Relaxed structures: ZrCuSi2

In ZrCuSi2, one Si atom in 16 (8-fold site) was replaced by Ge or In. All runs used one cell of 32 atoms, in which the atoms and the lattice relaxed.

Ge substituting for Si (8-fold site) in ZrCuSi2 (P4/nmm), 1 in 16, relaxed in PBEsol (Quantum ESPRESSO):
{"group": "I-4m2", "cell": {"a": 7.352, "c": 17.95}, "sites": [["Cu", "2a", 0, 0, 0], ["Cu", "2b", 0, 0, 0.5], ["Cu", "4f", 0, 0.5, 0.0003], ["Cu", "8g", 0.2499, 0.2499, 0.5], ["Ge", "2c", 0, 0.5, 0.25], ["Si", "2d", 0, 0.5, 0.75], ["Si", "4e", 0, 0, 0.25], ["Si", "8h", 0.2466, 0.2534, 0.75], ["Si", "8i", 0, 0.2501, 0.415], ["Si", "8i", 0, 0.2503, 0.9153], ["Zr", "8i", 0, 0.2483, 0.1318], ["Zr", "8i", 0, 0.25, 0.6319]]}

In substituting for Si (8-fold site) in ZrCuSi2 (P4/nmm), 1 in 16, relaxed in PBEsol (Quantum ESPRESSO):
{"group": "I-4m2", "cell": {"a": 7.399, "c": 17.925}, "sites": [["Cu", "2a", 0, 0, 0], ["Cu", "2b", 0, 0, 0.5], ["Cu", "4f", 0, 0.5, 0.0016], ["Cu", "8g", 0.2475, 0.2475, 0.5], ["In", "2c", 0, 0.5, 0.25], ["Si", "2d", 0, 0.5, 0.75], ["Si", "4e", 0, 0, 0.2498], ["Si", "8h", 0.2414, 0.2586, 0.75], ["Si", "8i", 0, 0.2521, 0.4131], ["Si", "8i", 0, 0.2539, 0.9168], ["Zr", "8i", 0, 0.2389, 0.1288], ["Zr", "8i", 0, 0.2496, 0.6315]]}
